Trigonal Hf3Zr3CN from first principles

This crystal was derived from Hf3N (P6322) by replacing 50% of the N by C in an ordered pattern, then making a 1 + 1 superlattice of Hf and Zr (0001) planes.

Method
VASP relaxed the cell in r2SCAN, with PBE PAW potentials (C, N, Zr_sv, Hf_pv), a 520 eV cutoff, Gaussian smearing of 0.1 eV. That geometry also served for the hybrid HSE06 (VASP). A copy was also relaxed with PBEsol (Quantum ESPRESSO) and the machine-learned potential PET-OMAD-S.

Computing times, on virtual CPUs of a shared Intel Xeon server
Method | k-points | One run
r2SCAN (VASP) | 7×8×8 | not given
r2SCAN (GPAW) | 7×8×8 | 13 min on 8 CPUs
PBEsol (Quantum ESPRESSO) | 7×8×8 | not given
MS-B86bl (VASP) | 7×8×8 | not given
r2SCAN+rVV10 (VASP) | 7×8×8 | not given
HSE06 (VASP) | 6×8×8 | not given
PET-OMAD-S | n/a | under 1 s on 1 CPU
One run is the wall time to compute the 8-atom cell from scratch, at fixed geometry with those k-points, plus any analysis of its bands, orbitals and charges, which differs between methods. HSE06 (VASP) takes its exact exchange from every second k-point along each axis.

The formation energy's elemental references include diamond-cubic C. HSE06 tends to make a metal's bands too wide and its moments too large, so a GGA is often nearer to measurement. The density of states is a broadened average over interpolated bands, and can be 20% or more from the value at the Fermi level itself.

Structure
The crystal is trigonal (P3). Its primitive cell in POSCAR format:
Hf3Zr3CN
1.0
0 0 5.2659
5.6501 0 0
-2.8251 4.8931 0
C N Zr Hf
1 1 3 3
Direct
0.7564 0.3333 0.6667
0.2407 0.6667 0.3333
0.4988 0.9991 0.3465
0.4988 0.6535 0.6526
0.4988 0.3474 0.0009
0.0022 0.6523 0.0006
0.0022 0.9994 0.6517
0.0022 0.3483 0.3477

Properties
Method | Formation energy (eV/atom) | Volume per atom (Å³) | Bulk modulus (GPa) | Density of states within 0.4 eV of E_F (states/eV per atom)
r2SCAN | −0.793 | 18.20 | n/a | 0.67
HSE06 | n/a | n/a | n/a | 0.46
PBEsol | −0.745 | 17.73 | n/a | 0.78
PET-OMAD-S | −0.772 | 17.56 | 127 | n/a

It has no band gap in r2SCAN, and the states at the Fermi level are mainly Zr d and Hf d. It has none in HSE06 either.

Stability
At 0 K, PET-OMAD-S finds no imaginary vibration in a supercell of 64 atoms.